Relaxed structures: NiSb2

Biaxial strain was applied to NiSb2 in the (010) plane. Positive strain is tensile. The atoms and the rest of the lattice relaxed, so that the only stress is the imposed one.

NiSb2 (Pnnm), relaxed in rev-vdW-DF2 (CP2K):
{"group": "Pnnm", "cell": {"a": 5.31, "b": 6.424, "c": 3.895}, "sites": [["Ni", "2a", 0, 0, 0], ["Sb", "4g", 0.2181, 0.3587, 0]]}

NiSb2 (Pnnm), -1.6% biaxial strain in the (010) plane, relaxed in r2SCAN (our DFT code):
{"group": "Pnnm", "cell": {"a": 5.127, "b": 6.362, "c": 3.795}, "sites": [["Ni", "2a", 0, 0, 0], ["Sb", "4g", 0.2173, 0.3579, 0]]}

NiSb2 (Pnnm), -1.6% biaxial strain in the (010) plane, relaxed in PBEsol (our DFT code):
{"group": "Pnnm", "cell": {"a": 5.076, "b": 6.335, "c": 3.765}, "sites": [["Ni", "2a", 0, 0, 0], ["Sb", "4g", 0.2184, 0.3558, 0]]}

NiSb2 (Pnnm), -0.8% biaxial strain in the (010) plane, relaxed in r2SCAN (our DFT code):
{"group": "Pnnm", "cell": {"a": 5.169, "b": 6.335, "c": 3.826}, "sites": [["Ni", "2a", 0, 0, 0], ["Sb", "4g", 0.218, 0.3588, 0]]}

NiSb2 (Pnnm), -0.8% biaxial strain in the (010) plane, relaxed in PBEsol (our DFT code):
{"group": "Pnnm", "cell": {"a": 5.117, "b": 6.303, "c": 3.796}, "sites": [["Ni", "2a", 0, 0, 0], ["Sb", "4g", 0.2193, 0.3568, 0]]}

NiSb2 (Pnnm), +0.8% biaxial strain in the (010) plane, relaxed in r2SCAN (our DFT code):
{"group": "Pnnm", "cell": {"a": 5.252, "b": 6.286, "c": 3.888}, "sites": [["Ni", "2a", 0, 0, 0], ["Sb", "4g", 0.2193, 0.3605, 0]]}

NiSb2 (Pnnm), +0.8% biaxial strain in the (010) plane, relaxed in PBEsol (our DFT code):
{"group": "Pnnm", "cell": {"a": 5.199, "b": 6.246, "c": 3.857}, "sites": [["Ni", "2a", 0, 0, 0], ["Sb", "4g", 0.2211, 0.3587, 0]]}

NiSb2 (Pnnm), +1.6% biaxial strain in the (010) plane, relaxed in r2SCAN (our DFT code):
{"group": "Pnnm", "cell": {"a": 5.294, "b": 6.262, "c": 3.919}, "sites": [["Ni", "2a", 0, 0, 0], ["Sb", "4g", 0.2199, 0.3613, 0]]}

NiSb2 (Pnnm), +1.6% biaxial strain in the (010) plane, relaxed in PBEsol (our DFT code):
{"group": "Pnnm", "cell": {"a": 5.241, "b": 6.219, "c": 3.888}, "sites": [["Ni", "2a", 0, 0, 0], ["Sb", "4g", 0.2219, 0.3597, 0]]}

NiSb2 (Pnnm), +1.6% biaxial strain in the (010) plane, relaxed in rev-vdW-DF2 (CP2K):
{"group": "Pnnm", "cell": {"a": 5.396, "b": 6.368, "c": 3.958}, "sites": [["Ni", "2a", 0, 0, 0], ["Sb", "4g", 0.2198, 0.3603, 0]]}

NiSb2 (Pnnm), +1.6% biaxial strain in the (010) plane, other dimensions held, relaxed in r2SCAN (our DFT code):
{"group": "Pnnm", "cell": {"a": 5.294, "b": 6.308, "c": 3.919}, "sites": [["Ni", "2a", 0, 0, 0], ["Sb", "4g", 0.2195, 0.361, 0]]}

NiSb2 (Pnnm), +1.6% biaxial strain in the (010) plane, other dimensions held, relaxed in PBEsol (our DFT code):
{"group": "Pnnm", "cell": {"a": 5.241, "b": 6.273, "c": 3.888}, "sites": [["Ni", "2a", 0, 0, 0], ["Sb", "4g", 0.2214, 0.3592, 0]]}
